Trigonal Co2Zn2Si from first principles

This crystal was modelled from Co2Al2Si (P-3m1) by replacing Al by Zn.

We optimised the atoms and lattice with plane-wave r2SCAN in our DFT code, keeping the symmetry. For comparison we relaxed it with the hybrid HSE06 (our DFT code).

Computing times, on virtual CPUs of a shared AMD EPYC server
Method | k-points | One run
r2SCAN (our DFT code) | 11×11×7 | 30 s on 1 CPU
r2SCAN-L (VASP) | 11×11×7 | not given
MS2 (VASP) | 11×11×7 | not given
HSE06 (our DFT code) | 9×9×6 | 27 s on 4 CPUs
HISS (our DFT code) | 9×9×6 | 32 s on 4 CPUs
PBEsol+DMFT (w2dynamics) | 14×14×10 | not given
One run is the wall time to compute the 5-atom cell from scratch, at fixed geometry with those k-points, plus any analysis of its bands, orbitals and charges, which differs between methods. DMFT's k-points and times are for primitive cells, which can have fewer atoms, and one run covers its bands and all the iterations of its loop.

The properties listed below are for a state with no moment on Co. The plasma energy is the unscreened one, from the bands' slopes on the Fermi surface, which was sampled on a fine grid of its own, and not on the k-mesh. It is not the plasmon's energy, which is shifted by transitions between bands. Among metals that have been measured, Drude fits to optical data mostly come within 10% of such values for simple and noble metals. They are up to about 40% lower for transition metals and their compounds, and lower still for strongly correlated ones. The mean over directions is a root mean square, and can be far from the value in any one direction: here the values in the basal plane and along c differ by a factor of up to 1.7. The resistivity is only the part that phonons cause in a perfect, ordered crystal, by the Boltzmann equation with harmonic phonons and no thermal expansion. In tests, half of 74 compounds measured 1.1 to 2 times r2SCAN's value, or 1.2 to 2.1 times PBEsol's, in part from their defects. A quarter measured more, carbides often several times as much, and a few about a third less than was computed. The mean over directions is the inverse of the mean conductivity, and is near a polycrystal's value. HSE06 tends to make a metal's bands too wide and its moments too large, so a GGA is often nearer to measurement.

{"space_group": "P-3m1 (No. 164)", "abc_angstrom": [3.84, 3.84, 4.967], "angles": [90, 90, 120], "sites": [["Zn", "2d", 0.6667, 0.3333, 0.3763], ["Si", "1a", 0, 0, 0], ["Co", "2d", 0.3333, 0.6667, 0.1192]]}

At 0 K, r2SCAN finds no imaginary vibration in a supercell of 240 atoms, though the hybrid HISS in our DFT code finds it unstable, with imaginary vibration at the zone centre (down to 155i cm⁻¹).

Method | Formation energy (eV/atom) | Volume per atom (Å³) | Resistivity from phonons at 300 K (mean over directions), in μΩ cm | Drude plasma energy (mean over directions), in eV
r2SCAN | −0.094 | 12.69 | 16.6 | 4.65
HSE06 | 0.094 | 12.72 | n/a | n/a

It has no band gap in r2SCAN, and the states at the Fermi level are mainly Co d. It has none in HSE06 or HISS either. PBEsol in our DFT code disagrees on the formation energy, giving −0.232 eV/atom. WC in the program GPAW disagrees on the formation energy, giving −0.224 eV/atom. Dynamical mean-field theory (PBEsol+DMFT in w2dynamics; U = 7.3 eV and J = 0.88 eV on Co d) describes the paramagnet at 600 K. Such results depend on U and J. The paramagnet is a Fermi liquid. It has a mass enhancement of 1.3 and no large unscreened d moment.